Relaxed structures: BN

One point defect at a time was put into BN: B vacancy; N vacancy; H interstitial. The perfect cell has 36 atoms. Its lattice was held, and the atoms relaxed.

A neutral B vacancy in BN (P63mc), 36-atom cell, spin-polarized, relaxed in PBEsol (VASP):
{"group": "R3m", "cell": {"a": 7.627, "c": 12.616}, "sites": [["B", "3a", 0, 0, 0.2229], ["B", "3a", 0, 0, 0.8892], ["B", "9b", 0.2214, 0.4427, 0.0566], ["B", "9b", 0.2219, 0.111, 0.7213], ["B", "9b", 0.2221, 0.4443, 0.722], ["B", "18c", 0.0008, 0.3302, 0.5561], ["N", "3a", 0, 0, 0.0137], ["N", "3a", 0, 0, 0.3485], ["N", "3a", 0, 0, 0.6918], ["N", "9b", 0.2117, 0.4233, 0.1765], ["N", "9b", 0.2215, 0.1107, 0.18], ["N", "9b", 0.2217, 0.4434, 0.5144], ["N", "18c", 0.0003, 0.3327, 0.6799]]}

A neutral N vacancy in BN (P63mc), 36-atom cell, spin-polarized, relaxed in PBEsol (VASP):
{"group": "R3m", "cell": {"a": 7.627, "c": 12.616}, "sites": [["B", "3a", 0, 0, 0.2219], ["B", "3a", 0, 0, 0.5484], ["B", "3a", 0, 0, 0.89], ["B", "9b", 0.2217, 0.4434, 0.7227], ["B", "9b", 0.2222, 0.4443, 0.392], ["B", "9b", 0.2222, 0.1111, 0.3886], ["B", "18c", 0.0016, 0.3344, 0.2224], ["N", "3a", 0, 0, 0.0142], ["N", "3a", 0, 0, 0.3463], ["N", "9b", 0.2219, 0.4438, 0.1791], ["N", "9b", 0.222, 0.444, 0.8474], ["N", "9b", 0.2222, 0.1111, 0.8477], ["N", "18c", 0.0005, 0.3298, 0.6803]]}

A neutral H interstitial in BN (P63mc), 36-atom cell, spin-polarized, relaxed in PBEsol (VASP):
37
Lattice="-4.2053 2.2019 -3.8137 -4.2053 2.2019 3.8137 4.2053 4.4037 0" pbc="T T T"
B -2.101 5.835 -2.559
N 0.537 5.867 -2.556
B -4.284 2.902 -2.54
N -1.495 2.894 -2.525
N -3.669 3.635 -1.303
B -2.101 3.646 -1.295
N 0.537 3.632 -1.265
B -6.307 3.654 -1.275
B -4.154 5.096 -1.311
N -1.566 5.109 -1.289
B 0.006 5.109 -1.287
N 2.576 5.097 -1.309
B -2.13 1.442 -0.012
N 0.166 1.442 -0.012
H 1.294 1.447 -0.003
B -4.199 2.915 -0.012
N -1.63 2.94 -0.011
B -0.079 2.926 -0.012
N 2.71 2.944 -0.011
B -5.904 5.847 -0.011
N -3.635 5.846 -0.012
B -2.079 5.846 -0.012
N 0.515 5.846 -0.012
B -4.153 7.347 -0.012
N -1.566 7.321 -0.012
N 0.536 3.631 1.242
N -3.669 3.635 1.279
B -2.101 3.646 1.272
B -6.306 3.654 1.252
B -4.153 5.095 1.288
N -1.566 5.109 1.266
B 0.006 5.109 1.264
N 2.575 5.097 1.286
B -4.283 2.902 2.517
N -1.497 2.894 2.503
B -2.101 5.835 2.536
N 0.537 5.867 2.533
